Orthorhombic ZrTaPd8 from first principles

This crystal was built from TaAu4 (I4/mmm) by replacing 50% of the Ta by Zr in an ordered pattern, then replacing Au by Pd.

We optimised the atoms and lattice with plane-wave r2SCAN in our DFT code, keeping the symmetry. We then ran RPA@r2SCAN (VASP) on the result. For comparison we relaxed it with the hybrid HSE06 (our DFT code) and PBEsol (VASP).

Computing times, on virtual CPUs of a shared AMD EPYC server
Method | k-points | One run
r2SCAN (our DFT code) | 8×7×7 | 97 s on 1 CPU
r2SCAN (VASP) | 8×7×7 | not given
PBEsol (VASP) | 8×7×7 | not given
r2SCAN-L (VASP) | 8×7×7 | not given
HSE06 (our DFT code) | 8×7×7 | 1.7 min on 12 CPUs
RPA@r2SCAN (VASP) | n/a | not given
One run is the wall time to compute the 10-atom cell from scratch, at fixed geometry with those k-points, plus any analysis of its bands, orbitals and charges, which differs between methods. The RPA's time for a cell covers about twenty starts of its program, on the primitive cell and several k-meshes, which count as one run.

The RPA's numerical error is about 5 meV per atom in a crystal with a clear gap and 15 in one without, or at times three times that, so it doesn't resolve smaller differences. HSE06 tends to make a metal's bands too wide and its moments too large, so a GGA is often nearer to measurement. The density of states is a broadened average over interpolated bands, and can be 20% or more from the value at the Fermi level itself.

Method | Formation energy (eV/atom) | Volume per atom (Å³) | Density of states at E_F (states/eV per atom)
r2SCAN | −0.242 | 15.81 | 0.95
HSE06 | −0.309 | 15.83 | 0.63
PBEsol | −0.242 | 15.40 | 1.04
RPA@r2SCAN | −0.234 | n/a | n/a

It has no band gap in r2SCAN, and the states at the Fermi level are mainly Pd d. It has none in HSE06 either. The force field EAM has no result, as it relaxes the crystal to another structure.

At 0 K, the machine-learned potential MACE-MPA-0 finds no imaginary vibration in a supercell of 40 atoms.

The crystal is orthorhombic (Cmmm). Its primitive cell in extended XYZ format, in Å:
10
Lattice="-2.855 2.855 0 -2.8503 -2.8503 0 -1.4252 -1.4252 9.7126" pbc="T T T"
Zr 0 0 0
Ta -2.853 0.002 0
Pd -2.85 -2.85 3.912
Pd -2.853 0.002 3.905
Pd -4.278 -1.423 5.807
Pd -1.425 -1.425 5.801
Pd -2.85 -2.85 7.761
Pd -2.853 0.002 7.762
Pd -4.278 -1.423 1.95
Pd -1.425 -1.425 1.952